Relaxed structures: Al3PAs2

One point defect at a time was put into Al3PAs2: P vacancy; P-on-As antisite (site 1 of 2); As vacancy (site 2 of 2). The perfect cell has 54 atoms. Its lattice was held, and the atoms relaxed.

A neutral P vacancy in Al3PAs2 (P3m1), 54-atom cell, spin-polarized, relaxed in PBE:
{"group": "R3m", "cell": {"a": 11.993, "c": 29.378}, "sites": [["Al", "3a", 0, 0, 0.0653], ["Al", "3a", 0, 0, 0.4146], ["Al", "3a", 0, 0, 0.7488], ["Al", "9b", 0.11, 0.555, 0.644], ["Al", "9b", 0.1106, 0.2213, 0.3072], ["Al", "9b", 0.1107, 0.2214, 0.6413], ["Al", "9b", 0.2208, 0.1104, 0.1929], ["Al", "9b", 0.2216, 0.1108, 0.8624], ["Al", "9b", 0.2219, 0.1109, 0.5277], ["Al", "18c", 0.0004, 0.3345, 0.415], ["As", "9b", 0.1109, 0.2219, 0.5571], ["As", "9b", 0.111, 0.222, 0.2228], ["As", "9b", 0.1111, 0.2222, 0.892], ["As", "9b", 0.2148, 0.1074, 0.1072], ["As", "9b", 0.2219, 0.1109, 0.7781], ["As", "9b", 0.2222, 0.4443, 0.1101], ["P", "3a", 0, 0, 0.3331], ["P", "3a", 0, 0, 0.6674], ["P", "18c", 0.0016, 0.3341, 0.3337]]}

A neutral P-on-As antisite (site 1 of 2) in Al3PAs2 (P3m1), 54-atom cell, relaxed in PBE:
{"group": "R3m", "cell": {"a": 11.993, "c": 29.378}, "sites": [["Al", "3a", 0, 0, 0.0855], ["Al", "3a", 0, 0, 0.4169], ["Al", "3a", 0, 0, 0.7522], ["Al", "9b", 0.1083, 0.2167, 0.3063], ["Al", "9b", 0.111, 0.5555, 0.6389], ["Al", "9b", 0.1111, 0.2222, 0.6388], ["Al", "9b", 0.222, 0.111, 0.1923], ["Al", "9b", 0.2221, 0.111, 0.8589], ["Al", "9b", 0.2222, 0.1111, 0.5256], ["Al", "18c", 0, 0.3335, 0.7521], ["As", "3a", 0, 0, 0.0012], ["As", "3a", 0, 0, 0.6679], ["As", "9b", 0.1109, 0.2217, 0.2217], ["As", "9b", 0.111, 0.5555, 0.5546], ["As", "9b", 0.111, 0.5555, 0.2212], ["As", "18c", 0.0002, 0.3324, 0.3344], ["P", "3a", 0, 0, 0.3346], ["P", "9b", 0.2216, 0.1108, 0.444], ["P", "9b", 0.2222, 0.4444, 0.4442], ["P", "9b", 0.2222, 0.1111, 0.1109]]}

A neutral As vacancy (site 2 of 2) in Al3PAs2 (P3m1), 54-atom cell, spin-polarized, relaxed in PBE:
{"group": "R3m", "cell": {"a": 11.993, "c": 29.378}, "sites": [["Al", "3a", 0, 0, 0.0828], ["Al", "3a", 0, 0, 0.4155], ["Al", "3a", 0, 0, 0.7503], ["Al", "9b", 0.0981, 0.1961, 0.3047], ["Al", "9b", 0.1103, 0.5551, 0.6368], ["Al", "9b", 0.111, 0.5555, 0.3036], ["Al", "9b", 0.2216, 0.1108, 0.8633], ["Al", "9b", 0.2217, 0.1109, 0.1961], ["Al", "9b", 0.222, 0.444, 0.1977], ["Al", "18c", 0.0001, 0.333, 0.4161], ["As", "3a", 0, 0, 0.666], ["As", "3a", 0, 0, 0.9987], ["As", "9b", 0.2219, 0.1109, 0.4455], ["As", "9b", 0.222, 0.444, 0.4456], ["As", "9b", 0.2221, 0.4442, 0.7783], ["As", "18c", 0.001, 0.3278, 0.3319], ["P", "9b", 0.1096, 0.2191, 0.2228], ["P", "9b", 0.1106, 0.5553, 0.2223], ["P", "9b", 0.1106, 0.5553, 0.5553]]}
